Crystal record: CdCo2O3 (Cm)

CdCo2O3 was modelled from CdZn2O3 (Cm; itself made from ZnO by substitution) by replacing Zn by Co.

VASP relaxed the cell in PBE, with PBE PAW potentials (O, Co, Cd), a 520 eV cutoff, Gaussian smearing of 0.1 eV. That geometry also served for r2SCAN (VASP). A copy was also relaxed with the machine-learned potential CHGNet 0.3.0.

Computing times, on virtual CPUs of a shared server
Method | k-points | One run
PBE (VASP) | 10×10×4 | 6.7 min on 16 CPUs
r2SCAN (VASP) | 10×10×4 | 29 min on 16 CPUs
CHGNet 0.3.0 | n/a | under 1 s on 1 CPU
One run is the wall time to compute the 12-atom cell from scratch, at fixed geometry with those k-points, plus any analysis of its bands, orbitals and charges, which differs between methods.

PBE often misses the gap of magnetic compounds like this one. The density of states is a broadened average over interpolated bands, and can be 20% or more from the value at the Fermi level itself. The spins were started parallel, and another order may lie lower.

The crystal is monoclinic (Cm). Its primitive cell in fractional coordinates:
a, b, c = 3.333, 6.426, 8.085 Å; α, β, γ = 105.86°, 90°, 105.03°
O 0.2709 0.5418 0.4266
O 0.3102 0.6204 0.0336
O 0.9351 0.8702 0.7025
O 0.9719 0.9437 0.3584
O 0.6057 0.2113 0.0513
O 0.6588 0.3176 0.6818
Co 0.38 0.7601 0.2912
Co 0.0633 0.1266 0.6064
Co 0.7236 0.4473 0.9405
Co 0.7806 0.5611 0.5603
Cd 0.4334 0.8667 0.8805
Cd 0.1059 0.2118 0.2274

At 0 K, CHGNet 0.3.0 finds no imaginary vibration in a supercell of 24 atoms.

Property | Method and value
Formation energy (eV/atom) | PBE gives −0.727
Spin moment per atom (μB) | PBE gives 1.00, r2SCAN gives 1.00
Volume per atom (Å³) | PBE gives 13.36, CHGNet 0.3.0 gives 13.71
Bulk modulus (GPa) | CHGNet 0.3.0 gives 90
Density of states within 0.4 eV of E_F (states/eV per atom) | PBE gives 0.49, r2SCAN gives 0.10

It has no band gap in PBE, and the states at the Fermi level are mainly Co d. In Quantum ESPRESSO, PBE gives a density of states within 0.4 eV of E_F of 0.65 states/eV per atom.